Relaxed structures: ZnHgSeTe

Biaxial strain was applied to ZnHgSeTe in the (10-10) plane. Positive strain is tensile. Indices refer to the conventional cell of the ordered crystal (R3m). The atoms and the rest of the lattice relaxed, so that the only stress is the imposed one.

ZnHgSeTe (R3m), -1.5% biaxial strain in the (10-10) plane, relaxed in PBEsol (VASP):
{"group": "Cm", "cell": {"a": 7.555, "b": 4.226, "c": 7.477, "beta": 110.46}, "sites": [["Hg", "2a", 0.0026, 0.5, 0.5215], ["Se", "2a", 0.1345, 0.5, 0.8947], ["Te", "2a", 0.1173, 0, 0.353], ["Zn", "2a", 0.4956, 0.5, 0.9808]]}

ZnHgSeTe (R3m), -4.5% biaxial strain in the (10-10) plane, relaxed in PBEsol (VASP):
{"group": "Cm", "cell": {"a": 7.806, "b": 4.098, "c": 7.348, "beta": 112.5}, "sites": [["Hg", "2a", 0.0209, 0.5, 0.4804], ["Se", "2a", 0.3461, 0, 0.1004], ["Te", "2a", 0.394, 0.5, 0.646], ["Zn", "2a", 0.489, 0.5, 0.0232]]}

ZnHgSeTe (R3m), -4.5% biaxial strain in the (10-10) plane, other dimensions held, relaxed in PBEsol (VASP):
{"group": "Cm", "cell": {"a": 7.432, "b": 4.098, "c": 7.23, "beta": 110.04}, "sites": [["Hg", "2a", 0.0351, 0.5, 0.4708], ["Se", "2a", 0.3305, 0, 0.104], ["Te", "2a", 0.4126, 0.5, 0.6521], ["Zn", "2a", 0.4718, 0.5, 0.0231]]}
